Orthorhombic FeCu5PtNi from first principles

FeCu5PtNi was modelled from Co6PtNi (P-6m2; itself made from Co3Ni by substitution) by replacing Co by Fe, then replacing 83.3% of the Fe by Cu in an ordered pattern.

VASP relaxed the cell in r2SCAN, with PBE PAW potentials (Fe, Ni, Cu, Pt), a 500 eV cutoff, Gaussian smearing of 0.1 eV. A copy was also relaxed with PBEsol (VASP) and the machine-learned potential PET-OMat-S.

Computing times, on virtual CPUs of a shared AMD EPYC server
Method | k-points | One run
r2SCAN (VASP) | 8×8×9 | 7 min on 16 CPUs
PBEsol (VASP) | 8×8×9 | 3.6 min on 8 CPUs
PET-OMat-S | n/a | under 1 s on 1 CPU
One run is the wall time to compute the 8-atom cell from scratch, at fixed geometry with those k-points, plus any analysis of its bands, orbitals and charges, which differs between methods.

r2SCAN tends to overstate a metal's moments. The spins were started parallel, and another order may lie lower.

The crystal is orthorhombic (Amm2). Its primitive cell in JSON:
{"lattice_angstrom": [[2.5469, 0.0, 4.4113], [2.6279, 0.0, -4.4581], [0.0, 4.2156, 0.0]], "species": ["Fe", "Cu", "Cu", "Cu", "Cu", "Cu", "Ni", "Pt"], "fractional": [[0.1711, 0.3422, 0.0], [0.8241, 0.157, 0.5], [0.3329, 0.157, 0.5], [0.8286, 0.6572, 0.5], [0.1668, 0.8464, 0.0], [0.6796, 0.8464, 0.0], [0.6693, 0.3387, 0.0], [0.3276, 0.6551, 0.5]]}

Method | Formation energy (eV/atom) | Spin moment per atom (μB) | Volume per atom (Å³) | Bulk modulus (GPa)
r2SCAN | −0.014 | 0.49 | 12.09 | n/a
PBEsol | 0.013 | 0.44 | 11.84 | n/a
PET-OMat-S | −0.006 | n/a | 12.31 | 159

It has no band gap in r2SCAN.

At 0 K, PET-OMat-S finds no imaginary vibration in a supercell of 64 atoms. Its r2SCAN energy of mixing from Fe6PtNi and Cu6PtNi in the P-6m2 structure is +21 meV/atom.